Relaxed structures: Ba5Hf4O13

A uniaxial stress strained Ba5Hf4O13 along [001]. Positive strain is tensile. The atoms and the rest of the lattice relaxed, so that the only stress is the imposed one.

Ba5Hf4O13 (I4/mmm), -2% uniaxial strain along [001], relaxed in r2SCAN (VASP):
{"group": "I4/mmm", "cell": {"a": 4.18, "c": 37.665}, "sites": [["Ba", "2a", 0, 0, 0], ["Ba", "4e", 0, 0, 0.1083], ["Ba", "4e", 0, 0, 0.2138], ["Hf", "4e", 0, 0, 0.3362], ["Hf", "4e", 0, 0, 0.4455], ["O", "2b", 0, 0, 0.5], ["O", "4e", 0, 0, 0.2819], ["O", "4e", 0, 0, 0.3912], ["O", "8g", 0, 0.5, 0.0544], ["O", "8g", 0, 0.5, 0.163]]}

Ba5Hf4O13 (I4/mmm), -2% uniaxial strain along [001], relaxed in PBEsol (VASP):
{"group": "I4/mmm", "cell": {"a": 4.163, "c": 37.412}, "sites": [["Ba", "2a", 0, 0, 0], ["Ba", "4e", 0, 0, 0.1084], ["Ba", "4e", 0, 0, 0.2136], ["Hf", "4e", 0, 0, 0.3358], ["Hf", "4e", 0, 0, 0.4454], ["O", "2b", 0, 0, 0.5], ["O", "4e", 0, 0, 0.2813], ["O", "4e", 0, 0, 0.3909], ["O", "8g", 0, 0.5, 0.0545], ["O", "8g", 0, 0.5, 0.1632]]}

Ba5Hf4O13 (I4/mmm), -1% uniaxial strain along [001], relaxed in r2SCAN (VASP):
{"group": "I4/mmm", "cell": {"a": 4.171, "c": 38.049}, "sites": [["Ba", "2a", 0, 0, 0], ["Ba", "4e", 0, 0, 0.1081], ["Ba", "4e", 0, 0, 0.2138], ["Hf", "4e", 0, 0, 0.3365], ["Hf", "4e", 0, 0, 0.4456], ["O", "2b", 0, 0, 0.5], ["O", "4e", 0, 0, 0.2825], ["O", "4e", 0, 0, 0.3914], ["O", "8g", 0, 0.5, 0.0543], ["O", "8g", 0, 0.5, 0.1628]]}

Ba5Hf4O13 (I4/mmm), -1% uniaxial strain along [001], relaxed in PBEsol (VASP):
{"group": "I4/mmm", "cell": {"a": 4.154, "c": 37.793}, "sites": [["Ba", "2a", 0, 0, 0], ["Ba", "4e", 0, 0, 0.1083], ["Ba", "4e", 0, 0, 0.2137], ["Hf", "4e", 0, 0, 0.3361], ["Hf", "4e", 0, 0, 0.4455], ["O", "2b", 0, 0, 0.5], ["O", "4e", 0, 0, 0.2818], ["O", "4e", 0, 0, 0.3911], ["O", "8g", 0, 0.5, 0.0544], ["O", "8g", 0, 0.5, 0.1631]]}

Ba5Hf4O13 (I4/mmm), +1% uniaxial strain along [001], relaxed in r2SCAN (VASP):
{"group": "I4/mmm", "cell": {"a": 4.154, "c": 38.818}, "sites": [["Ba", "2a", 0, 0, 0], ["Ba", "4e", 0, 0, 0.1077], ["Ba", "4e", 0, 0, 0.2136], ["Hf", "4e", 0, 0, 0.3371], ["Hf", "4e", 0, 0, 0.4459], ["O", "2b", 0, 0, 0.5], ["O", "4e", 0, 0, 0.2836], ["O", "4e", 0, 0, 0.3919], ["O", "8g", 0, 0.5, 0.0541], ["O", "8g", 0, 0.5, 0.1623]]}

Ba5Hf4O13 (I4/mmm), +1% uniaxial strain along [001], relaxed in PBEsol (VASP):
{"group": "I4/mmm", "cell": {"a": 4.137, "c": 38.557}, "sites": [["Ba", "2a", 0, 0, 0], ["Ba", "4e", 0, 0, 0.1079], ["Ba", "4e", 0, 0, 0.2136], ["Hf", "4e", 0, 0, 0.3367], ["Hf", "4e", 0, 0, 0.4457], ["O", "2b", 0, 0, 0.5], ["O", "4e", 0, 0, 0.2829], ["O", "4e", 0, 0, 0.3916], ["O", "8g", 0, 0.5, 0.0542], ["O", "8g", 0, 0.5, 0.1627]]}

Ba5Hf4O13 (I4/mmm), +2% uniaxial strain along [001], relaxed in r2SCAN (VASP):
{"group": "I4/mmm", "cell": {"a": 4.146, "c": 39.202}, "sites": [["Ba", "2a", 0, 0, 0], ["Ba", "4e", 0, 0, 0.1075], ["Ba", "4e", 0, 0, 0.2133], ["Hf", "4e", 0, 0, 0.3375], ["Hf", "4e", 0, 0, 0.446], ["O", "2b", 0, 0, 0.5], ["O", "4e", 0, 0, 0.2842], ["O", "4e", 0, 0, 0.3922], ["O", "8g", 0, 0.5, 0.0539], ["O", "8g", 0, 0.5, 0.162]]}

Ba5Hf4O13 (I4/mmm), +2% uniaxial strain along [001], relaxed in PBEsol (VASP):
{"group": "I4/mmm", "cell": {"a": 4.13, "c": 38.939}, "sites": [["Ba", "2a", 0, 0, 0], ["Ba", "4e", 0, 0, 0.1077], ["Ba", "4e", 0, 0, 0.2134], ["Hf", "4e", 0, 0, 0.3371], ["Hf", "4e", 0, 0, 0.4458], ["O", "2b", 0, 0, 0.5], ["O", "4e", 0, 0, 0.2835], ["O", "4e", 0, 0, 0.3919], ["O", "8g", 0, 0.5, 0.0541], ["O", "8g", 0, 0.5, 0.1624]]}

Ba5Hf4O13 (I4/mmm), +2% uniaxial strain along [001], other dimensions held, relaxed in r2SCAN (VASP):
{"group": "I4/mmm", "cell": {"a": 4.162, "c": 39.202}, "sites": [["Ba", "2a", 0, 0, 0], ["Ba", "4e", 0, 0, 0.1074], ["Ba", "4e", 0, 0, 0.2131], ["Hf", "4e", 0, 0, 0.3376], ["Hf", "4e", 0, 0, 0.446], ["O", "2b", 0, 0, 0.5], ["O", "4e", 0, 0, 0.2844], ["O", "4e", 0, 0, 0.3923], ["O", "8g", 0, 0.5, 0.0539], ["O", "8g", 0, 0.5, 0.1619]]}

Ba5Hf4O13 (I4/mmm), +2% uniaxial strain along [001], other dimensions held, relaxed in PBEsol (VASP):
{"group": "I4/mmm", "cell": {"a": 4.145, "c": 38.939}, "sites": [["Ba", "2a", 0, 0, 0], ["Ba", "4e", 0, 0, 0.1076], ["Ba", "4e", 0, 0, 0.2133], ["Hf", "4e", 0, 0, 0.3371], ["Hf", "4e", 0, 0, 0.4459], ["O", "2b", 0, 0, 0.5], ["O", "4e", 0, 0, 0.2836], ["O", "4e", 0, 0, 0.3919], ["O", "8g", 0, 0.5, 0.0541], ["O", "8g", 0, 0.5, 0.1624]]}
